AgCu2Ni (F-43m)

AgCu2Ni was derived from AgCu2Al (F-43m; itself made from Cu3Al by substitution) by replacing Al by Ni.

VASP relaxed the cell in PBE, with PBE PAW potentials (Ni, Cu, Ag), a 500 eV cutoff, Gaussian smearing of 0.1 eV. A copy was also relaxed with the machine-learned potential SevenNet-0 and revPBE (GPAW).

Computing times, on virtual CPUs of a shared server
Method | k-points | One run
PBE (VASP) | 10×10×10 | not given
revPBE (GPAW) | 10×10×10 | 74 s on 2 CPUs
SevenNet-0 | n/a | under 1 s on 1 CPU
One run is the wall time to compute the 4-atom cell from scratch, at fixed geometry with those k-points, plus any analysis of its bands, orbitals and charges, which differs between methods.

A machine-learned potential finds that this structure, once disturbed, distorts and gains at least 34 meV per atom. The density of states is a broadened average over interpolated bands, and can be 20% or more from the value at the Fermi level itself. The properties listed below are for a state with no moment on Ni. The Fermi velocity is from interpolated bands, which at times puts it 10 to 20% too low.

Formation energy (eV/atom): PBE gives 0.164, SevenNet-0 gives 0.196, revPBE gives 0.167
Volume per atom (Å³): PBE gives 13.19, SevenNet-0 gives 13.12, revPBE gives 13.55
Density of states at E_F (states/eV per atom): PBE gives 0.46, revPBE gives 0.48
Mean Fermi velocity (10⁵ m/s): PBE gives 5.7, revPBE gives 5.6

It has no band gap in PBE.

At 0 K, SevenNet-0 finds it unstable against strain. In PBE it is unstable against its elements.

The crystal is cubic (F-43m). Its primitive cell in extended XYZ format, in Å:
4
Lattice="0 2.9768 2.9768 2.9768 0 2.9768 2.9768 2.9768 0" pbc="T T T"
Ni 0 0 0
Cu 2.977 2.977 2.977
Cu 1.488 1.488 1.488
Ag 4.465 4.465 4.465